Relaxed structures: MgSiO3

In MgSiO3, every Si atom was replaced by C, Ti, Hf or Pb. Each began in the structure of MgSiO3, and the atoms and the lattice relaxed within its symmetry.

MgPbO3 (R3c), relaxed in PBE (VASP):
{"group": "R3c", "cell": {"a": 5.465, "c": 14.561}, "sites": [["Mg", "6a", 0, 0, 0.3528], ["O", "18b", 0.0475, 0.3586, 0.919], ["Pb", "6a", 0, 0, 0.1402]]}
